Computed properties of Ti3NbCo4Cu2 (Amm2)

This crystal was built from Ti2Co2Cu (P4/mbm) by replacing 25% of the Ti by Nb in an ordered pattern.

Structure relaxed by r2SCAN in a DFT program. Relaxed separately: the hybrid HSE06, PBEsol and the machine-learned potential PET-OMat-S.

Computing times, on virtual CPUs of a shared AMD EPYC server
Method | k-points | One run
r2SCAN | 5×5×12 | 2 min on 1 CPU
PBEsol | 5×5×12 | 77 s on 1 CPU
HSE06 | 5×5×11 | 97 s on 8 CPUs
PET-OMat-S | n/a | under 1 s on 1 CPU
One run is the wall time to compute the 10-atom cell from scratch, at fixed geometry with those k-points, plus any analysis of its bands, orbitals and charges, which differs between methods.

The properties listed below are for a state with no moment on Co. HSE06 tends to make a metal's bands too wide and its moments too large, so a GGA is often nearer to measurement. The density of states is a broadened average over interpolated bands, and can be 20% or more from the value at the Fermi level itself.

Property | r2SCAN | HSE06 | PBEsol | PET-OMat-S
Formation energy (eV/atom) | −0.107 | 0.022 | −0.209 | −0.189
Volume per atom (Å³) | 13.20 | 13.19 | 12.98 | 13.53
Bulk modulus (GPa) | 180 | n/a | 184 | 159
Density of states within 0.4 eV of E_F (states/eV per atom) | 0.73 | 0.40 | 0.82 | n/a
Shear modulus (GPa) | 72 | n/a | 69 | 52
Debye temperature from elasticity (K) | 437 | n/a | 427 | 373

It has no band gap in r2SCAN, and the states at the Fermi level are mainly Co d and Ti d. It has none in HSE06 either.

At 0 K, PBEsol finds no imaginary vibration at the zone centre.

data_Ti3NbCo4Cu2
_symmetry_space_group_name_H-M 'Amm2'
_symmetry_Int_Tables_number 38
_cell_length_a 2.889
_cell_length_b 9.556
_cell_length_c 9.563
_cell_angle_alpha 90
_cell_angle_beta 90
_cell_angle_gamma 90
loop_
_atom_site_label
_atom_site_fract_x
_atom_site_fract_y
_atom_site_fract_z
Nb1 0 0 0.6653
Ti1 0 0 0.3317
Ti2 0 0.1649 0.0029
Co1 0.5 0 0.8673
Co2 0.5 0 0.1365
Co3 0.5 0.1366 0.4967
Cu1 0.5 0.25 0.25